Crystal record: Zr3VN4 (Cmmm)

This crystal was derived from Hf3VN4 (Cmmm; itself made from HfN by substitution) by replacing Hf by Zr.

How was it computed?
Structure relaxed by PBEsol in a DFT program. Also run on that structure: the hybrid HSE06 and r2SCAN. Relaxed separately: the machine-learned potential MACE-MPA-0.

Computing times, on virtual CPUs of a shared Intel Xeon (Granite Rapids) server
Method | k-points | One run
PBEsol | 8×8×12 | 2.1 min on 2 CPUs
r2SCAN | 8×8×12 | 2.4 min on 2 CPUs
HSE06 | 4×4×7 | 3.2 min on 4 CPUs
MACE-MPA-0 | n/a | under 1 s on 1 CPU
One run is the wall time to compute the 8-atom cell from scratch, at fixed geometry with those k-points, plus any analysis of its bands, orbitals and charges, which differs between methods.

The density of states is a broadened average over interpolated bands, and can be 20% or more from the value at the Fermi level itself. Bulk Zr3VN4 was computed with parallel spins. At its relaxed geometry under PBEsol, the lower of two antiparallel starts ends within 15 meV per magnetic atom, so the true order is left open.

Where are the atoms?
The crystal is orthorhombic (Cmmm). Its primitive cell in fractional coordinates:
a, b, c = 5.447, 5.447, 3.17 Å; α, β, γ = 90°, 90°, 109.74°
N 0.7458 0.2542 0
N 0.7399 0.7399 0.5
N 0.2601 0.2601 0.5
N 0.2542 0.7458 0
V 0.5 0.5 0
Zr 0 0 0
Zr 0 0.5 0.5
Zr 0.5 0 0.5

What is known of its stability?
At 0 K, MACE-MPA-0 finds it unstable, with imaginary vibration at the zone centre (down to 53i cm⁻¹).

What does the calculation predict?
Property | Method and value
Formation energy (eV/atom) | PBEsol gives −1.672, MACE-MPA-0 gives −1.499
Spin moment per atom (μB) | PBEsol gives 0.12, HSE06 gives 0.23, r2SCAN gives 0.22
Volume per atom (Å³) | PBEsol gives 11.06, MACE-MPA-0 gives 11.45
Bulk modulus (GPa) | MACE-MPA-0 gives 213
Density of states within 0.4 eV of E_F (states/eV per atom) | PBEsol gives 0.41, r2SCAN gives 0.28

It has no band gap in PBEsol, and the states at the Fermi level are mainly V d and Zr d.